Crystal record: ZrNbAlN (P-6m2)

This crystal was built from ZrTiAlN (P-6m2; itself made from Ti2AlN by substitution) by replacing Ti by Nb.

Method
PBEsol: plane-wave DFT (Quantum ESPRESSO), gave the structure
MACE-MPA-0: machine-learned potential, relaxed for itself

Computing times, on virtual CPUs of a shared server
Method | k-points | One run
PBEsol (Quantum ESPRESSO) | 15×15×3 | 68 s on 4 CPUs
MACE-MPA-0 | n/a | under 1 s on 1 CPU
One run is the wall time to compute the 8-atom cell from scratch, at fixed geometry with those k-points, plus any analysis of its bands, orbitals and charges, which differs between methods.

The density of states is a broadened average over interpolated bands, and can be 20% or more from the value at the Fermi level itself.

Structure
The crystal is hexagonal (P-6m2). Its primitive cell in POSCAR format:
ZrNbAlN
1.0
3.1264 0 0
-1.5632 2.7075 0
0 0 14.1066
N Al Nb Zr
2 2 2 2
Direct
0 0 0.7423
0 0 0.2577
0.3333 0.6667 0.5
0.6667 0.3333 0
0.6667 0.3333 0.3436
0.6667 0.3333 0.6564
0.3333 0.6667 0.8337
0.3333 0.6667 0.1663

Stability
At 0 K, MACE-MPA-0 finds no imaginary vibration in a supercell of 32 atoms.

Properties
Method | Formation energy (eV/atom) | Volume per atom (Å³) | Bulk modulus (GPa) | Density of states at E_F (states/eV per atom)
PBEsol | −1.010 | 14.93 | n/a | 0.52
MACE-MPA-0 | −0.883 | 15.34 | 146 | n/a

It has no band gap in PBEsol, and the states at the Fermi level are mainly Nb d and Zr d.